ThIn2F6 (P-62m)

This crystal was built from ThTl2F6 (P-62m) by replacing Tl by In.

Our DFT code relaxed the cell in r2SCAN, with our DFT code's soft PAW datasets, plane waves to 500 eV, Gaussian smearing of 0.02 eV. That geometry also served for the hybrid HSE06 (our DFT code). A copy was also relaxed with PBEsol (our DFT code) and the machine-learned potential SevenNet-l3i5.

Computing times, on virtual CPUs of a shared Intel Xeon server
Method | k-points | One run
r2SCAN (our DFT code) | 5×5×7 | 92 s on 1 CPU
PBEsol (our DFT code) | 5×5×7 | 49 s on 1 CPU
rSCAN (VASP) | 5×5×7 | not given
SCAN+rVV10 (VASP) | 5×5×7 | not given
HSE06 (our DFT code) | 3×3×4 | 3.3 min on 1 CPU
SevenNet-l3i5 | n/a | 1.3 s on 1 CPU
One run is the wall time to compute the 9-atom cell from scratch, at fixed geometry with those k-points, plus any analysis of its bands, orbitals and charges, which differs between methods.

A machine-learned potential finds that this structure, once disturbed, distorts and gains at least 7 meV per atom. Spin-orbit coupling is left out of the properties listed below, though the crystal holds Th.

The crystal is hexagonal (P-62m). Its primitive cell in POSCAR format:
ThIn2F6
1.0
6.8383 0 0
-3.4191 5.9221 0
0 0 3.8393
F In Th
6 2 1
Direct
0.2218 0 0
0.7782 0.7782 0
0 0.2218 0
0.6667 0 0.5
0.3333 0.3333 0.5
0 0.6667 0.5
0.3333 0.6667 0
0.6667 0.3333 0
0 0 0.5

At 0 K, r2SCAN finds a vibration that is very soft or unstable.

Property | r2SCAN | HSE06 | PBEsol | SevenNet-l3i5
Band gap (eV) | 2.48 | 3.00 | 2.22 | n/a
Formation energy (eV/atom) | −3.233 | n/a | −2.979 | −3.069
Volume per atom (Å³) | 17.28 | n/a | 16.92 | 18.10
Harmonic-mean electron mass (m_e) | 0.548 | n/a | 0.552 | n/a
Harmonic-mean hole mass (m_e) | 1.23 | n/a | 1.16 | n/a
Long-wavelength refractive index | 1.89 | n/a | 1.95 | n/a

In r2SCAN the gap is direct; the valence edge is mainly In s; the conduction edge is mainly In p.